Tetragonal Ti5Ta4Cu from first principles

This crystal was modelled from Nb5Mo4Co (P4/mmm) by replacing Mo by Ta, then replacing Nb by Ti, then replacing Co by Cu.

The geometry is from PBEsol (VASP, 500 eV cutoff) under symmetry constraints. Values from the machine-learned potential MACE-MPA-0 follow a separate relaxation.

Computing times, on virtual CPUs of a shared Intel Xeon server
Method | k-points | One run
PBEsol (VASP) | 10×10×2 | 3 min on 2 CPUs
MACE-MPA-0 | n/a | under 1 s on 1 CPU
One run is the wall time to compute the 10-atom cell from scratch, at fixed geometry with those k-points, plus any analysis of its bands, orbitals and charges, which differs between methods.

A machine-learned potential finds that this structure, once disturbed, distorts and gains at least 16 meV per atom. The density of states is a broadened average over interpolated bands, and can be 20% or more from the value at the Fermi level itself.

Tetragonal, P4/mmm (No. 123), with a = 3.189 Å, c = 16.042 Å
Cu 1d (1/2, 1/2, 1/2)
Ti 1a (0, 0, 0), 2g (0, 0, 0.2074), 2g (0, 0, 0.4074)
Ta 2h (1/2, 1/2, 0.1027), 2h (1/2, 1/2, 0.3077)

At 0 K, MACE-MPA-0 finds it unstable, with imaginary vibration in a supercell of 40 atoms (down to 50i cm⁻¹). In PBEsol it is unstable against its elements.

Formation energy (eV/atom): PBEsol gives 0.062, MACE-MPA-0 gives 0.055
Volume per atom (Å³): PBEsol gives 16.32, MACE-MPA-0 gives 16.98
Bulk modulus (GPa): MACE-MPA-0 gives 126
Density of states at E_F (states/eV per atom): PBEsol gives 1.68

It has no band gap in PBEsol, and the states at the Fermi level are mainly Ti d and Ta d.